AlB2As2Sb (Imm2)

AlB2As2Sb was modelled from GaB2As2Sb (Imm2; itself made from BAs by substitution) by replacing Ga by Al.

r2SCAN: meta-GGA DFT (VASP), gave the structure
PBEsol: plane-wave DFT (VASP), relaxed for itself
PET-OMAD-S: machine-learned potential, relaxed for itself

Computing times, on virtual CPUs of a shared Intel Xeon server
Method | k-points | One run
r2SCAN (VASP) | 10×10×10 | not given
r2SCAN (GPAW) | 10×10×10 | 4.3 min on 8 CPUs
PBEsol (VASP) | 10×10×10 | not given
HSE06 (VASP) | 10×10×10 | not given
PET-OMAD-S | n/a | under 1 s on 1 CPU
One run is the wall time to compute the 6-atom cell from scratch, at fixed geometry with those k-points, plus any analysis of its bands, orbitals and charges, which differs between methods. HSE06 (VASP) takes its exact exchange from every second k-point along each axis.

The density of states is a broadened average over interpolated bands, and can be 20% or more from the value at the Fermi level itself.

The crystal is orthorhombic (Imm2). Its primitive cell in POSCAR format:
AlB2As2Sb
1.0
-3.6236 0 0
0 0 -5.2873
1.8118 -5.6447 -2.6437
B Al As Sb
2 1 2 1
Direct
0.1818 0.0772 0.3635
0.8182 0.4407 0.6365
0.5 0.714 0
0.6872 0.2927 0.3745
0.3128 0.6672 0.6255
0 0.0583 0

Formation energy (eV/atom): r2SCAN gives 0.091, PBEsol gives 0.159, PET-OMAD-S gives 0.133
Volume per atom (Å³): r2SCAN gives 18.02, PBEsol gives 17.63, PET-OMAD-S gives 17.64
Bulk modulus (GPa): PET-OMAD-S gives 94
Density of states at E_F (states/eV per atom): r2SCAN gives 0.09, PBEsol gives 0.17
Highest phonon at Γ (cm⁻¹): PBEsol gives 640, PET-OMAD-S gives 641

It has no band gap in r2SCAN. It has none in HSE06 either. TM in the program VASP has no result, as its relaxation didn't settle in 14 steps.

At 0 K, PET-OMAD-S finds no imaginary vibration in a supercell of 48 atoms. In r2SCAN it is unstable against its elements.